Computed properties of Ba2MnSnO6 (P-3m1)

The starting structure is that of BaMnO3 (P6_3mc), with half of the Mn replaced by Sn in one ordered arrangement.

How was it computed?
VASP relaxed the cell in PBE, with PBE PAW potentials (O, Mn_pv, Sn_d, Ba_sv), a 520 eV cutoff, Gaussian smearing of 0.02 eV. That geometry also served for RPBE (GPAW). A copy was also relaxed with the machine-learned potential MACE-MPA-0.

Computing times, on virtual CPUs of a shared server
Method | k-points | One run
PBE (VASP) | 5×5×5 | not given
RPBE (GPAW) | 5×5×5 | 6.1 min on 2 CPUs
MACE-MPA-0 | n/a | under 1 s on 1 CPU
One run is the wall time to compute the 10-atom cell from scratch, at fixed geometry with those k-points, plus any analysis of its bands, orbitals and charges, which differs between methods.

The formation energy's elemental references include antiferromagnetic fcc Mn. The spins were started parallel, and another order may lie lower.

What does the calculation predict?
Property | PBE | MACE-MPA-0 | RPBE
Band gap (eV) | 1.60 | n/a | 1.75
Formation energy (eV/atom) | −2.138 | n/a | n/a
Spin moment per atom (μB) | 0.30 | n/a | 0.30
Volume per atom (Å³) | 15.88 | 15.69 | n/a
Highest TO phonon at Γ (cm⁻¹) | 601 | 600 | n/a

In PBE the valence edge is mainly Mn d and O p; the conduction edge is mainly Mn d.

What is known of its stability?
At 0 K, PBE finds no imaginary vibration at the zone centre, though MACE-MPA-0 finds almost no stiffness against one strain.

Where are the atoms?
Trigonal, P-3m1 (No. 164), with a = 5.896 Å, c = 5.273 Å
O 6i (0.1501, 0.3002, 0.274)
Mn 1b (0, 0, 1/2)
Sn 1a (0, 0, 0)
Ba 2d (2/3, 1/3, 0.323)